Computed properties of WRe2O8 (P-3m1)

This crystal was modelled from WMo2O8 (P-3m1) by replacing Mo by Re.

Method
Our DFT code relaxed the cell in r2SCAN+rVV10, with our DFT code's soft PAW datasets, plane waves to 500 eV, Gaussian smearing of 0.1 eV. That geometry also served for the hybrid HSE06 (our DFT code). A copy was also relaxed with rVV10 (our DFT code).

Computing times, on virtual CPUs of a shared AMD EPYC server
Method | k-points | One run
r2SCAN+rVV10 (our DFT code) | 7×7×6 | 47 s on 1 CPU
r2SCAN+rVV10 (VASP) | 7×7×6 | not given
rVV10 (our DFT code) | 7×7×6 | 35 s on 1 CPU
TASK (VASP) | 7×7×6 | not given
r2SCAN (our DFT code) | 7×7×6 | 29 s on 1 CPU
HSE06 (our DFT code) | 7×7×6 | 83 s on 6 CPUs
One run is the wall time to compute the 11-atom cell from scratch, at fixed geometry with those k-points, plus any analysis of its bands, orbitals and charges, which differs between methods.

HSE06 tends to make a metal's bands too wide and its moments too large, so a GGA is often nearer to measurement. The density of states is a broadened average over interpolated bands, and can be 20% or more from the value at the Fermi level itself.

Properties
Property | Method and value
Formation energy (eV/atom) | r2SCAN+rVV10 gives −1.672, rVV10 gives −1.729
Volume per atom (Å³) | r2SCAN+rVV10 gives 15.02, rVV10 gives 15.62
Bulk modulus (GPa) | rVV10 gives 40
Density of states within 0.4 eV of E_F (states/eV per atom) | r2SCAN+rVV10 gives 0.34, HSE06 gives 0.29, rVV10 gives 0.37
Highest phonon at Γ (cm⁻¹) | rVV10 gives 894

It has no band gap in r2SCAN+rVV10, and the states at the Fermi level are mainly Re d, O p and W d. It has none in HSE06 either.

Stability
At 0 K, rVV10 finds no imaginary vibration at the zone centre.

Structure
data_WRe2O8
_symmetry_space_group_name_H-M 'P-3m1'
_symmetry_Int_Tables_number 164
_cell_length_a 5.613
_cell_length_b 5.613
_cell_length_c 6.057
_cell_angle_alpha 90
_cell_angle_beta 90
_cell_angle_gamma 120
loop_
_atom_site_label
_atom_site_fract_x
_atom_site_fract_y
_atom_site_fract_z
O1 0.6667 0.3333 0.4136
O2 0.1654 0.3307 0.179
Re1 0.3333 0.6667 0.3009
W1 0 0 0